Relaxed structures: Cu3Sn

In Cu3Sn, one Sn atom in 6 was replaced by Zn, Cd or Sb. All runs used one cell of 24 atoms, in which the atoms and the lattice relaxed.

Zn substituting for Sn in Cu3Sn (P63/mmc), 1 in 6, relaxed in r2SCAN (VASP):
{"group": "R32", "cell": {"a": 9.434, "c": 12.829}, "sites": [["Cu", "9d", 0, 0.5196, 0], ["Cu", "9e", 0, 0.8129, 0.5], ["Cu", "18f", 0.0025, 0.833, 0.8362], ["Cu", "18f", 0.0104, 0.5115, 0.6662], ["Sn", "6c", 0, 0, 0.336], ["Sn", "9e", 0, 0.3319, 0.5], ["Zn", "3a", 0, 0, 0]]}

Zn substituting for Sn in Cu3Sn (P63/mmc), 1 in 6, relaxed in PBEsol (VASP):
{"group": "R32", "cell": {"a": 9.383, "c": 12.78}, "sites": [["Cu", "9d", 0, 0.5187, 0], ["Cu", "9e", 0, 0.8141, 0.5], ["Cu", "18f", 0.0025, 0.833, 0.8362], ["Cu", "18f", 0.0098, 0.5109, 0.6662], ["Sn", "6c", 0, 0, 0.3359], ["Sn", "9e", 0, 0.3318, 0.5], ["Zn", "3a", 0, 0, 0]]}

Cd substituting for Sn in Cu3Sn (P63/mmc), 1 in 6, relaxed in r2SCAN (VASP):
{"group": "R32", "cell": {"a": 9.517, "c": 12.854}, "sites": [["Cd", "3b", 0, 0, 0.5], ["Cu", "9d", 0, 0.8263, 0], ["Cu", "9e", 0, 0.5141, 0.5], ["Cu", "18f", 0.0013, 0.8207, 0.6667], ["Cu", "18f", 0.002, 0.5102, 0.1672], ["Sn", "6c", 0, 0, 0.1692], ["Sn", "9d", 0, 0.3354, 0]]}

Cd substituting for Sn in Cu3Sn (P63/mmc), 1 in 6, relaxed in PBEsol (VASP):
{"group": "R32", "cell": {"a": 9.463, "c": 12.798}, "sites": [["Cd", "3b", 0, 0, 0.5], ["Cu", "9d", 0, 0.8251, 0], ["Cu", "9e", 0, 0.5138, 0.5], ["Cu", "18f", 0.0008, 0.8219, 0.6663], ["Cu", "18f", 0.0016, 0.5098, 0.1669], ["Sn", "6c", 0, 0, 0.1686], ["Sn", "9d", 0, 0.3347, 0]]}

Sb substituting for Sn in Cu3Sn (P63/mmc), 1 in 6, relaxed in r2SCAN (VASP):
{"group": "R32", "cell": {"a": 9.59, "c": 12.791}, "sites": [["Cu", "9d", 0, 0.8221, 0], ["Cu", "9e", 0, 0.5122, 0.5], ["Cu", "18f", 0.0001, 0.8205, 0.6672], ["Cu", "18f", 0.0016, 0.512, 0.8333], ["Sb", "3b", 0, 0, 0.5], ["Sn", "6c", 0, 0, 0.1664], ["Sn", "9d", 0, 0.3327, 0]]}

Sb substituting for Sn in Cu3Sn (P63/mmc), 1 in 6, relaxed in PBEsol (VASP):
{"group": "R32", "cell": {"a": 9.531, "c": 12.746}, "sites": [["Cu", "9d", 0, 0.8229, 0], ["Cu", "9e", 0, 0.5114, 0.5], ["Cu", "18f", 0, 0.821, 0.3328], ["Cu", "18f", 0.0012, 0.5113, 0.8331], ["Sb", "3b", 0, 0, 0.5], ["Sn", "6c", 0, 0, 0.1666], ["Sn", "9d", 0, 0.333, 0]]}
